Relaxed structures: Ge

One point defect at a time was put into strained Ge: Ge vacancy; O interstitial. The perfect cell has 36 atoms. Its lattice was held, and the atoms relaxed.

Ge (P63/mmc), under +1.2% of biaxial strain in the (0001) plane, relaxed in PBEsol (GPAW):
{"group": "P6_3/mmc", "cell": {"a": 4.054, "c": 6.579}, "sites": [["Ge", "4f", "1/3", "2/3", 0.5618]]}

A neutral Ge vacancy in Ge (P63/mmc), under +1.2% of biaxial strain in the (0001) plane, 36-atom cell, relaxed in PBEsol (GPAW):
{"group": "R3m", "cell": {"a": 12.163, "c": 19.737}, "sites": [["Ge", "3a", 0, 0, 0.1314], ["Ge", "3a", 0, 0, 0.2569], ["Ge", "3a", 0, 0, 0.4662], ["Ge", "3a", 0, 0, 0.5917], ["Ge", "3a", 0, 0, 0.9], ["Ge", "9b", 0.1006, 0.2011, 0.7651], ["Ge", "9b", 0.1077, 0.2155, 0.9599], ["Ge", "9b", 0.1097, 0.2194, 0.0871], ["Ge", "9b", 0.1102, 0.2205, 0.6371], ["Ge", "9b", 0.1107, 0.2213, 0.2991], ["Ge", "9b", 0.111, 0.222, 0.4247], ["Ge", "18c", 0.0009, 0.3313, 0.7982], ["Ge", "18c", 0.0018, 0.3349, 0.2579]]}

A neutral O interstitial in Ge (P63/mmc), under +1.2% of biaxial strain in the (0001) plane, 36-atom cell, relaxed in PBEsol (GPAW):
{"group": "C2", "cell": {"a": 14.914, "b": 12.163, "c": 9.623, "beta": 105.04}, "sites": [["Ge", "4c", 0.0348, 0.5048, 0.1315], ["Ge", "4c", 0.036, 0.839, 0.1318], ["Ge", "4c", 0.0475, 0.1619, 0.1748], ["Ge", "4c", 0.0763, 0.6694, 0.5902], ["Ge", "4c", 0.0768, 0.0001, 0.5897], ["Ge", "4c", 0.0773, 0.3388, 0.5856], ["Ge", "4c", 0.0902, 0.8352, 0.7442], ["Ge", "4c", 0.0902, 0.1709, 0.7314], ["Ge", "4c", 0.0909, 0.5033, 0.7428], ["Ge", "4c", 0.1306, 0.3373, 0.1919], ["Ge", "4c", 0.1325, 0.6713, 0.1997], ["Ge", "4c", 0.1418, 0.9952, 0.223], ["Ge", "4c", 0.1978, 0.3297, 0.4532], ["Ge", "4c", 0.2013, 0.6674, 0.4633], ["Ge", "4c", 0.2087, 0.9945, 0.4801], ["Ge", "4c", 0.2392, 0.1689, 0.9223], ["Ge", "4c", 0.2417, 0.8364, 0.9275], ["Ge", "4c", 0.2437, 0.5038, 0.9214], ["O", "2a", 0, 0.1012, 0]]}
